Relaxed structures: CaMoO4

The amount of Lu in CaMoO4 was varied, by putting it in place of one Mo atom in cells of 48 and 24 atoms. In each cell the atoms and the lattice relaxed.

Lu substituting for Mo in CaMoO4 (I41/a), 12.5% Lu, spin-polarized, relaxed in HSE06:
{"group": "I-4", "cell": {"a": 7.483, "c": 22.916}, "sites": [["Ca", "4e", 0, 0, 0.2494], ["Ca", "4f", 0, 0.5, 0.002], ["Ca", "8g", 0.2412, 0.7499, 0.8737], ["Lu", "2b", 0, 0, 0.5], ["Mo", "2a", 0, 0, 0], ["Mo", "2c", 0, 0.5, 0.25], ["Mo", "2d", 0, 0.5, 0.75], ["Mo", "8g", 0.2413, 0.2473, 0.373], ["O", "8g", 0.0439, 0.6928, 0.7919], ["O", "8g", 0.0456, 0.6926, 0.2919], ["O", "8g", 0.0495, 0.1911, 0.0421], ["O", "8g", 0.05, 0.2823, 0.4172], ["O", "8g", 0.0543, 0.799, 0.6693], ["O", "8g", 0.0572, 0.7918, 0.1671], ["O", "8g", 0.0614, 0.235, 0.5455], ["O", "8g", 0.0714, 0.2971, 0.916]]}

Lu substituting for Mo in CaMoO4 (I41/a), 12.5% Lu, spin-polarized, relaxed in PBEsol:
{"group": "I-4", "cell": {"a": 7.413, "c": 22.581}, "sites": [["Ca", "4e", 0, 0, 0.2485], ["Ca", "4f", 0, 0.5, 0.0008], ["Ca", "8g", 0.2429, 0.7467, 0.8747], ["Lu", "2b", 0, 0, 0.5], ["Mo", "2a", 0, 0, 0], ["Mo", "2c", 0, 0.5, 0.25], ["Mo", "2d", 0, 0.5, 0.75], ["Mo", "8g", 0.2397, 0.2458, 0.3738], ["O", "8g", 0.0424, 0.6965, 0.7931], ["O", "8g", 0.0441, 0.283, 0.4183], ["O", "8g", 0.0445, 0.6966, 0.2929], ["O", "8g", 0.0456, 0.2338, 0.5483], ["O", "8g", 0.0492, 0.1948, 0.0431], ["O", "8g", 0.0514, 0.7972, 0.6706], ["O", "8g", 0.0554, 0.7895, 0.1673], ["O", "8g", 0.0668, 0.2932, 0.9181]]}

Lu substituting for Mo in CaMoO4 (I41/a), 12.5% Lu, spin-polarized, relaxed in r2SCAN:
{"group": "I-4", "cell": {"a": 7.45, "c": 22.754}, "sites": [["Ca", "4e", 0, 0, 0.249], ["Ca", "4f", 0, 0.5, 0.0016], ["Ca", "8g", 0.2422, 0.7489, 0.874], ["Lu", "2b", 0, 0, 0.5], ["Mo", "2a", 0, 0, 0], ["Mo", "2c", 0, 0.5, 0.25], ["Mo", "2d", 0, 0.5, 0.75], ["Mo", "8g", 0.2412, 0.2469, 0.3733], ["O", "8g", 0.042, 0.6957, 0.7925], ["O", "8g", 0.044, 0.6956, 0.2925], ["O", "8g", 0.0472, 0.2815, 0.4179], ["O", "8g", 0.0487, 0.1939, 0.0427], ["O", "8g", 0.0516, 0.797, 0.6699], ["O", "8g", 0.0548, 0.7902, 0.1675], ["O", "8g", 0.0549, 0.2339, 0.5466], ["O", "8g", 0.068, 0.2948, 0.9171]]}

Lu substituting for Mo in CaMoO4 (I41/a), 12.5% Lu, spin-polarized, relaxed in HISS:
{"group": "I-4", "cell": {"a": 7.452, "c": 22.743}, "sites": [["Ca", "4e", 0, 0, 0.2495], ["Ca", "4f", 0, 0.5, 0.0027], ["Ca", "8g", 0.241, 0.7512, 0.8733], ["Lu", "2b", 0, 0, 0.5], ["Mo", "2a", 0, 0, 0], ["Mo", "2c", 0, 0.5, 0.25], ["Mo", "2d", 0, 0.5, 0.75], ["Mo", "8g", 0.242, 0.2472, 0.3728], ["O", "8g", 0.0418, 0.693, 0.7919], ["O", "8g", 0.0437, 0.6926, 0.2921], ["O", "8g", 0.0477, 0.1912, 0.0422], ["O", "8g", 0.0509, 0.2799, 0.4172], ["O", "8g", 0.0537, 0.797, 0.6694], ["O", "8g", 0.0569, 0.7904, 0.1675], ["O", "8g", 0.0632, 0.2357, 0.5454], ["O", "8g", 0.0711, 0.2954, 0.9159]]}

Lu substituting for Mo in CaMoO4 (I41/a), 25% Lu, spin-polarized, relaxed in HSE06:
24
Lattice="-2.6936 -2.6862 -5.7248 2.6936 2.6862 -5.7248 5.3292 -5.3133 0" pbc="T T T"
O 4.275 -4.392 -9.655
O 1.408 -0.742 -9.528
Lu 2.65 -5.328 -8.566
Ca -0.014 -2.671 -8.58
Mo 2.679 0.015 -8.565
Ca 5.344 -2.642 -8.542
O 3.453 -1.25 -7.604
O 1.905 1.28 -7.604
O 3.639 -6.824 -7.537
O 1.661 -3.832 -7.537
O 4.439 -4.061 -6.78
O 0.809 -1.173 -6.639
Mo 5.311 -5.22 -5.752
Ca -2.581 -2.682 -5.781
Ca 2.552 -2.661 -5.781
Mo 5.377 -0.063 -5.752
O 4.116 -5.976 -4.725
O 1.184 -4.68 -4.725
O 4.205 -0.935 -4.746
O 1.153 0.965 -4.746
O 3.719 -3.578 -3.931
O 1.256 -1.915 -3.804
O 3.555 -3.909 -1.055
O 1.856 -1.484 -0.914

Lu substituting for Mo in CaMoO4 (I41/a), 25% Lu, spin-polarized, relaxed in PBEsol:
24
Lattice="-2.7281 -2.605 -5.6436 2.7281 2.605 -5.6436 5.3091 -5.0623 0" pbc="T T T"
O 4.014 -3.947 -9.745
O 1.357 -0.752 -9.376
Ca -0.037 -2.568 -8.411
O 3.431 -1.215 -7.467
O 1.952 1.289 -7.467
O 3.592 -6.495 -7.421
O 1.643 -3.704 -7.421
O 4.454 -3.841 -6.757
O 0.766 -1.087 -6.45
Ca -2.625 -2.559 -5.673
Ca 2.551 -2.577 -5.673
Mo 5.264 -4.866 -5.556
Mo 5.428 -0.123 -5.556
O 4.122 -0.979 -4.657
O 1.26 1.053 -4.657
O 4.095 -5.863 -4.575
O 1.141 -4.335 -4.575
O 3.95 -3.646 -4.101
O 1.298 -1.779 -3.732
Lu 5.346 -2.494 -2.954
Ca 2.618 -5.099 -2.821
Mo -0.037 -2.568 -2.836
O 3.509 -3.753 -1.113
O 1.889 -1.445 -0.807

Lu substituting for Mo in CaMoO4 (I41/a), 25% Lu, spin-polarized, relaxed in r2SCAN:
24
Lattice="-2.6738 -2.6542 -5.6878 2.6738 2.6542 -5.6878 5.3173 -5.2773 0" pbc="T T T"
O 4.209 -4.323 -9.622
O 1.391 -0.767 -9.476
Ca 5.325 -2.631 -8.496
Mo 2.666 0.008 -8.504
O 3.647 -6.752 -7.481
O 1.656 -3.818 -7.481
O 3.454 -1.261 -7.535
O 1.878 1.277 -7.535
O 4.416 -4.03 -6.743
O 0.813 -1.174 -6.622
Mo 5.302 -5.186 -5.707
Ca 2.56 -2.661 -5.716
Ca -2.576 -2.632 -5.716
Mo 5.347 -0.076 -5.707
O 4.109 -5.977 -4.672
O 1.193 -4.593 -4.672
O 4.15 -0.945 -4.704
O 1.182 0.96 -4.704
O 3.767 -3.593 -3.934
O 1.267 -1.872 -3.788
Lu 5.325 -2.631 -2.856
Ca 2.666 0.008 -2.846
O 3.56 -3.886 -1.055
O 1.846 -1.465 -0.935

Lu substituting for Mo in CaMoO4 (I41/a), 25% Lu, spin-polarized, relaxed in HISS:
24
Lattice="-2.6022 -2.6813 -5.6742 2.6022 2.6813 -5.6742 5.2947 -5.4502 0" pbc="T T T"
O 4.2 -4.554 -9.552
O 1.388 -0.782 -9.437
Ca 5.272 -2.747 -8.502
Mo 2.625 -0.022 -8.458
Lu 2.67 -5.428 -8.247
O 3.444 -1.287 -7.541
O 1.806 1.243 -7.541
O 3.727 -6.974 -7.423
O 1.613 -3.882 -7.423
O 4.348 -4.237 -6.749
O 0.859 -1.202 -6.605
Mo 5.263 -5.412 -5.756
Ca -2.517 -2.727 -5.714
Ca 2.562 -2.679 -5.714
O 4.107 -6.165 -4.71
O 1.233 -4.692 -4.71
O 4.138 -0.944 -4.746
O 1.112 0.9 -4.746
O 3.742 -3.621 -3.878
O 1.259 -1.943 -3.763
Ca 2.625 -0.022 -2.876
O 3.594 -3.938 -1.075
O 1.789 -1.523 -0.931
Mo 2.679 -2.764 -0.082
